Computed properties of PbPtCl6 (R-3m)

This crystal was modelled from PbPtF6 (R-3m) by replacing F by Cl.

Method
Structure relaxed by PBE in the program VASP. Relaxed separately: the machine-learned potential SevenNet-l3i5.

Computing times, on virtual CPUs of a shared server
Method | k-points | One run
PBE (VASP) | 4×4×4 | 2.1 min on 1 CPU
SevenNet-l3i5 | n/a | under 1 s on 1 CPU
One run is the wall time to compute the 8-atom cell from scratch, at fixed geometry with those k-points, plus any analysis of its bands, orbitals and charges, which differs between methods.

The cell's proportions changed by 56% as it relaxed. A machine-learned potential finds that this structure, once disturbed, distorts and gains at least 18 meV per atom. Spin-orbit coupling is left out of the properties listed below, though the crystal holds Pb and Pt.

Structure
data_PbPtCl6
_symmetry_space_group_name_H-M 'R-3m'
_symmetry_Int_Tables_number 166
_cell_length_a 11.635
_cell_length_b 11.635
_cell_length_c 7.183
_cell_angle_alpha 90
_cell_angle_beta 90
_cell_angle_gamma 120
loop_
_atom_site_label
_atom_site_fract_x
_atom_site_fract_y
_atom_site_fract_z
Cl1 0.0949 0.1897 0.1903
Pt1 0 0 0
Pb1 0 0 0.5

Properties
Band gap (eV): PBE gives 1.48
Formation energy (eV/atom): PBE gives −0.749, SevenNet-l3i5 gives −0.728
Volume per atom (Å³): PBE gives 35.09, SevenNet-l3i5 gives 31.75
Bulk modulus (GPa): SevenNet-l3i5 gives 15
Harmonic-mean electron mass (m_e): PBE gives 0.729

In PBE the gap is indirect; the valence edge is mainly Cl p and Pt d; the conduction edge is mainly Pt d and Cl p.

Stability
At 0 K, SevenNet-l3i5 finds a vibration that is very soft or unstable.